Relaxed structures: LiAl

Hydrostatic pressure was applied to LiAl. The atoms and the lattice relaxed at each pressure.

LiAl (Fd-3m), relaxed in RPBE (VASP):
{"group": "Fd-3m", "origin": 2, "cell": {"a": 6.407}, "sites": [["Al", "8b", 0.125, 0.125, 0.625], ["Li", "8a", 0.125, 0.125, 0.125]]}

LiAl (Fd-3m), at 5 GPa, relaxed in PBEsol (our DFT code):
{"group": "Fd-3m", "origin": 2, "cell": {"a": 6.143}, "sites": [["Al", "8b", 0.125, 0.125, 0.625], ["Li", "8a", 0.125, 0.125, 0.125]]}

LiAl (Fd-3m), at 5 GPa, relaxed in RPBE (VASP):
{"group": "Fd-3m", "origin": 2, "cell": {"a": 6.218}, "sites": [["Al", "8b", 0.125, 0.125, 0.625], ["Li", "8a", 0.125, 0.125, 0.125]]}

LiAl (Fd-3m), at 10 GPa, relaxed in PBEsol (our DFT code):
{"group": "Fd-3m", "origin": 2, "cell": {"a": 6.011}, "sites": [["Al", "8b", 0.125, 0.125, 0.625], ["Li", "8a", 0.125, 0.125, 0.125]]}

LiAl (Fd-3m), at 10 GPa, relaxed in RPBE (VASP):
{"group": "Fd-3m", "origin": 2, "cell": {"a": 6.08}, "sites": [["Al", "8b", 0.125, 0.125, 0.625], ["Li", "8a", 0.125, 0.125, 0.125]]}

LiAl (Fd-3m), at 10 GPa, relaxed in r2SCAN (our DFT code):
{"group": "Fd-3m", "origin": 2, "cell": {"a": 6.037}, "sites": [["Al", "8b", 0.125, 0.125, 0.625], ["Li", "8a", 0.125, 0.125, 0.125]]}

LiAl (Fd-3m), at 10 GPa, relaxed in LDA (SIESTA):
{"group": "Fd-3m", "origin": 2, "cell": {"a": 5.97}, "sites": [["Al", "8b", 0.125, 0.125, 0.625], ["Li", "8a", 0.125, 0.125, 0.125]]}

LiAl (Fd-3m), at 15 GPa, relaxed in PBEsol (our DFT code):
{"group": "Fd-3m", "origin": 2, "cell": {"a": 5.906}, "sites": [["Al", "8b", 0.125, 0.125, 0.625], ["Li", "8a", 0.125, 0.125, 0.125]]}

LiAl (Fd-3m), at 15 GPa, relaxed in RPBE (VASP):
{"group": "Fd-3m", "origin": 2, "cell": {"a": 5.971}, "sites": [["Al", "8b", 0.125, 0.125, 0.625], ["Li", "8a", 0.125, 0.125, 0.125]]}

LiAl (Fd-3m), at 15 GPa, relaxed in r2SCAN (our DFT code):
{"group": "Fd-3m", "origin": 2, "cell": {"a": 5.931}, "sites": [["Al", "8b", 0.125, 0.125, 0.625], ["Li", "8a", 0.125, 0.125, 0.125]]}

LiAl (Fd-3m), at 15 GPa, relaxed in LDA (SIESTA):
{"group": "Fd-3m", "origin": 2, "cell": {"a": 5.87}, "sites": [["Al", "8b", 0.125, 0.125, 0.625], ["Li", "8a", 0.125, 0.125, 0.125]]}

LiAl (Fd-3m), at 20 GPa, relaxed in PBEsol (our DFT code):
{"group": "Fd-3m", "origin": 2, "cell": {"a": 5.817}, "sites": [["Al", "8b", 0.125, 0.125, 0.625], ["Li", "8a", 0.125, 0.125, 0.125]]}

LiAl (Fd-3m), at 20 GPa, relaxed in RPBE (VASP):
{"group": "Fd-3m", "origin": 2, "cell": {"a": 5.879}, "sites": [["Al", "8b", 0.125, 0.125, 0.625], ["Li", "8a", 0.125, 0.125, 0.125]]}

LiAl (Fd-3m), at 20 GPa, relaxed in r2SCAN (our DFT code):
{"group": "Fd-3m", "origin": 2, "cell": {"a": 5.843}, "sites": [["Al", "8b", 0.125, 0.125, 0.625], ["Li", "8a", 0.125, 0.125, 0.125]]}

LiAl (Fd-3m), at 20 GPa, relaxed in LDA (SIESTA):
{"group": "Fd-3m", "origin": 2, "cell": {"a": 5.785}, "sites": [["Al", "8b", 0.125, 0.125, 0.625], ["Li", "8a", 0.125, 0.125, 0.125]]}
